Magnetic moments of CaCrSi2O7 (Cmcm)

The starting structure is that of SrVSi2O7 (Ama2), with V replaced by Cr, and Sr replaced by Ca.

VASP relaxed the atoms and the lattice in PBE+U, with PBE PAW potentials (O, Si, Ca_pv, Cr_pv), a 520 eV cutoff, Gaussian smearing of 0.05 eV, U = 3.7 eV on Cr d and 3×5×5 k-points along the computed cell's own vectors. r2SCAN was run once at that geometry, with no U, from the same starting spins. Its potential for Cr has the 3p shell in the core. The spins are collinear and spin–orbit coupling is left out, so no moment has an orbital part. An atom's moment is the part within a sphere round it, so the atoms' moments needn't add up to the cell's. In a test, such moments on V to Ni lay typically 0.2 to 0.4 μB from measured ordered moments. In a test, a search of spin orders like the one below ended with antiparallel spins for three in four known antiferromagnets, and with parallel ones for seven in eight ferromagnets.

Computing times, on virtual CPUs of a shared Intel Xeon server
Method | k-points | Work | Runs | Total CPU time
PBE+U (VASP) | 3×5×5 | 1 cell of 22 atoms, relaxed | 11 | 4.1 h
r2SCAN (VASP) | 3×5×5 | 1 cell of 22 atoms, fixed geometry | 1 | 81 min
A total includes any relaxation, mostly from another method's geometry, and further runs for band edges, spin states, other properties or references, whose cells and meshes can differ.

A machine-learned potential finds that the relaxed structure, once disturbed, distorts and gains about 12 meV per atom or more. The PBE+U formation energy is against the pure elements, each relaxed by the same method but with no U on Cr. It includes the fitted corrections of Wang et al. (2021) that the Materials Project uses: −0.687 eV for each O and −1.999 eV for each Cr. In a test on known compounds, such values lay typically 0.05 eV per atom from measured enthalpies, and over 0.18 in one case of ten. It doesn't show whether the crystal is stable against other compounds.

The crystal is orthorhombic (Cmcm). Its 22-atom cell in POSCAR format:
CaCrSi2O7
1.0
7.006 0 0
0 7.2909 2.7023
0 -7.2909 2.7023
O Si Ca Cr
14 4 2 2
Direct
0.5571 0.9232 0.6186
0.4429 0.6186 0.9232
0.9429 0.4068 0.1022
0.0571 0.1022 0.4068
0.75 0.373 0.6524
0.25 0.0141 0.0113
0.0571 0.6186 0.9232
0.5571 0.4068 0.1022
0.75 0.0113 0.0141
0.25 0.6524 0.373
0 0.5127 0.5127
0.4429 0.1022 0.4068
0.9429 0.9232 0.6186
0.5 0.5127 0.5127
0.5209 0.4032 0.6222
0.9791 0.4032 0.6222
0.0209 0.6222 0.4032
0.4791 0.6222 0.4032
0.25 0.1789 0.8466
0.75 0.8466 0.1789
0.25 0.8983 0.1271
0.75 0.1271 0.8983

Spin moments in μB, in the same order of atoms:
PBE+U: −0.01 −0.01 −0.01 −0.01 0.00 −0.12 −0.01 −0.01 −0.12 0.00 0.00 −0.01 −0.01 0.00 0.00 0.00 0.00 0.00 0.00 0.00 2.13 2.13
r2SCAN: 0.00 0.00 0.00 0.00 0.00 −0.11 0.00 0.00 −0.11 0.00 0.00 0.00 0.00 0.00 0.01 0.01 0.01 0.01 0.01 0.01 2.04 2.04

Net spin moment of the 22-atom cell: PBE+U gives 4.00 μB, r2SCAN gives 4.00 μB
Formation energy: PBE+U gives −2.898 eV/atom
Volume: PBE+U gives 12.55 Å³ per atom

In PBE+U the state given has parallel spins, and a gap at the computed k-points. Its spins started with sizes of 4 μB on Cr. The crystal was first relaxed from a start with parallel spins, and one other pattern of signs was then tried at that geometry. The first state is the one given. The other had antiparallel spins that cancel, and lay within 1 meV per atom of Cr of it, above or below. So small a difference leaves the true order open. The relaxation kept the symmetry of the atoms and their starting spins. Any distortions of under 0.02 Å were then averaged out. The crystal started in the space group Ama2 and ended in Cmcm.